Crystal record: Ti3Rh (Fm-3m)

Ti3Rh was built from Ti3Ir (Fm-3m) by replacing Ir by Rh.

The geometry is from r2SCAN (our DFT code, 500 eV cutoff) under symmetry constraints. Values from the hybrid HSE06 (our DFT code) and PBEsol (our DFT code) follow a separate relaxation.

Computing times, on virtual CPUs of a shared AMD EPYC server
Method | k-points | One run
r2SCAN (our DFT code) | 10×10×10 | 35 s on 1 CPU
r2SCAN (GPAW) | 10×10×10 | not given
PBEsol (our DFT code) | 10×10×10 | 24 s on 1 CPU
LAK (VASP) | 10×10×10 | not given
r2SCAN-L (VASP) | 10×10×10 | not given
HSE06 (our DFT code) | 8×8×8 | 30 s on 6 CPUs
HSE12s (our DFT code) | 8×8×8 | 33 s on 6 CPUs
PBEsol+DMFT (w2dynamics) | 16×16×16 | not given
One run is the wall time to compute the 4-atom cell from scratch, at fixed geometry with those k-points, plus any analysis of its bands, orbitals and charges, which differs between methods. DMFT's k-points and times are for primitive cells, which can have fewer atoms, and one run covers its bands and all the iterations of its loop.

r2SCAN tends to overstate a metal's moments. HSE06 tends to make a metal's bands too wide and its moments too large, so a GGA is often nearer to measurement. The density of states is a broadened average over interpolated bands, and can be 20% or more from the value at the Fermi level itself. Bulk Ti3Rh was computed with parallel spins. At its relaxed geometry under PBEsol, one antiparallel start ends about 20 meV per magnetic atom lower, so the moment, gap and stability given are not the ground state's. That test may not hold for r2SCAN, which finds much larger moments.

The crystal is cubic (Fm-3m). Its primitive cell in extended XYZ format, in Å:
4
Lattice="0 3.1579 3.1579 3.1579 0 3.1579 3.1579 3.1579 0" pbc="T T T"
Ti 0 0 0
Ti 1.579 1.579 1.579
Ti 4.737 4.737 4.737
Rh 3.158 3.158 3.158

At 0 K, PBEsol finds no imaginary vibration at the zone centre.

Property | Method and value
Formation energy (eV/atom) | r2SCAN gives −0.435, HSE06 gives −0.531, PBEsol gives −0.372
Spin moment per atom (μB) | r2SCAN gives 0.72, HSE06 gives 0.77, PBEsol gives 0.13
Volume per atom (Å³) | r2SCAN gives 15.75, HSE06 gives 15.69, PBEsol gives 15.00
Bulk modulus (GPa) | HSE06 gives 156, PBEsol gives 155
Density of states at E_F (states/eV per atom) | r2SCAN gives 0.64, HSE06 gives 0.31, PBEsol gives 1.58
Shear modulus (GPa) | HSE06 gives 77, PBEsol gives 54

It has no band gap in r2SCAN, and the states at the Fermi level are mainly Ti d. It has none in HSE06 or HSE12s either. The machine-learned potential MACE-MPA-0 disagrees on the shear modulus, giving 23 GPa. Dynamical mean-field theory (PBEsol+DMFT in w2dynamics; U = 4.5 eV and J = 0.67 eV on Rh d; U = 3.7 eV and J = 0.57 eV on Ti d) describes the paramagnet at 600 K. Such results depend on U and J. The paramagnet is a metal whose quasiparticles are damped, so its mass enhancement is rough. It has a mass enhancement of 1.5 and unscreened d moments of up to 0.8 μB.